Relaxed structures: MgCuZn2

In MgCuZn2, every Mg atom was replaced by Li, Al or Ag. Each began in the structure of MgCuZn2, and the atoms and the lattice relaxed within its symmetry.

MgCuZn2 (P63/mmc), relaxed in PBEsol:
{"group": "P6_3/mmc", "cell": {"a": 4.164, "c": 8.092}, "sites": [["Cu", "2a", 0, 0, 0], ["Mg", "2c", "1/3", "2/3", 0.25], ["Zn", "4f", "1/3", "2/3", 0.5841]]}

LiCuZn2 (P63/mmc), unstable to distortion according to a learned potential, relaxed in PBEsol:
{"group": "P6_3/mmc", "cell": {"a": 4.127, "c": 7.726}, "sites": [["Cu", "2a", 0, 0, 0], ["Li", "2c", "1/3", "2/3", 0.25], ["Zn", "4f", "1/3", "2/3", 0.5852]]}

AlCuZn2 (P63/mmc), unstable to distortion according to a learned potential, relaxed in PBEsol:
{"group": "P6_3/mmc", "cell": {"a": 4.133, "c": 7.754}, "sites": [["Al", "2c", "1/3", "2/3", 0.25], ["Cu", "2a", 0, 0, 0], ["Zn", "4f", "1/3", "2/3", 0.5874]]}

AgCuZn2 (P63/mmc), unstable to distortion according to a learned potential, relaxed in PBEsol:
{"group": "P6_3/mmc", "cell": {"a": 4.14, "c": 7.873}, "sites": [["Ag", "2c", "1/3", "2/3", 0.25], ["Cu", "2a", 0, 0, 0], ["Zn", "4f", "1/3", "2/3", 0.5879]]}

AgCuZn2 (P63/mmc), held on the lattice of MgCuZn2, relaxed in r2SCAN:
{"group": "P6_3/mmc", "cell": {"a": 4.182, "c": 8.119}, "sites": [["Ag", "2c", "1/3", "2/3", 0.25], ["Cu", "2a", 0, 0, 0], ["Zn", "4f", "1/3", "2/3", 0.587]]}

AgCuZn2 (P63/mmc), held on the lattice of MgCuZn2, relaxed in PBEsol:
{"group": "P6_3/mmc", "cell": {"a": 4.164, "c": 8.092}, "sites": [["Ag", "2c", "1/3", "2/3", 0.25], ["Cu", "2a", 0, 0, 0], ["Zn", "4f", "1/3", "2/3", 0.5875]]}
